Computed properties of Ag4Al3GaO8 (R-3m)

This crystal was built from AgGaO2 (C2/m; itself made from FeO by substitution) by replacing 75% of the Ga by Al in an ordered pattern.

The geometry is from PBEsol (VASP, 520 eV cutoff) under symmetry constraints. Single-point runs followed with the hybrid HSEsol (VASP). Values from the machine-learned potential SevenNet-l3i5 follow a separate relaxation.

Computing times, on virtual CPUs of a shared server
Method | k-points | One run
PBEsol (VASP) | 6×6×6 | 3.2 min on 2 CPUs
LAK (VASP) | 6×6×6 | 3.9 min on 4 CPUs
HSEsol (VASP) | 3×3×3 | 8.3 min on 12 CPUs
SevenNet-l3i5 | n/a | 1.7 s on 1 CPU
One run is the wall time to compute the 16-atom cell from scratch, at fixed geometry with those k-points, plus any analysis of its bands, orbitals and charges, which differs between methods.

Property | Method and value
Band gap (eV) | PBEsol gives 1.30, HSEsol gives 2.63
Formation energy (eV/atom) | PBEsol gives −1.874, SevenNet-l3i5 gives −1.775
Volume per atom (Å³) | PBEsol gives 11.20, SevenNet-l3i5 gives 11.68
Bulk modulus (GPa) | PBEsol gives 168, SevenNet-l3i5 gives 152

In PBEsol the gap is direct in this ordered cell; the valence edge is mainly Ag d and O p; the conduction edge is mainly Ag d and O s.

At 0 K, local-orbital WC in the program SIESTA finds no imaginary vibration at the zone centre. Its PBEsol energy of mixing from AgGaO2 and AgAlO2 in the R-3m structure is +5 meV/atom.

data_Ag4Al3GaO8
_symmetry_space_group_name_H-M 'R-3m'
_symmetry_Int_Tables_number 166
_cell_length_a 5.819
_cell_length_b 5.819
_cell_length_c 18.328
_cell_angle_alpha 90
_cell_angle_beta 90
_cell_angle_gamma 120
loop_
_atom_site_label
_atom_site_fract_x
_atom_site_fract_y
_atom_site_fract_z
O1 0.3433 0.1716 0.053
O2 0 0 0.386
Al1 0 0.5 0
Ga1 0 0 0
Ag1 0 0.5 0.5
Ag2 0 0 0.5

Al has 6 O at 1.92 to 1.94 Å; Ga has 6 O at 1.98 Å.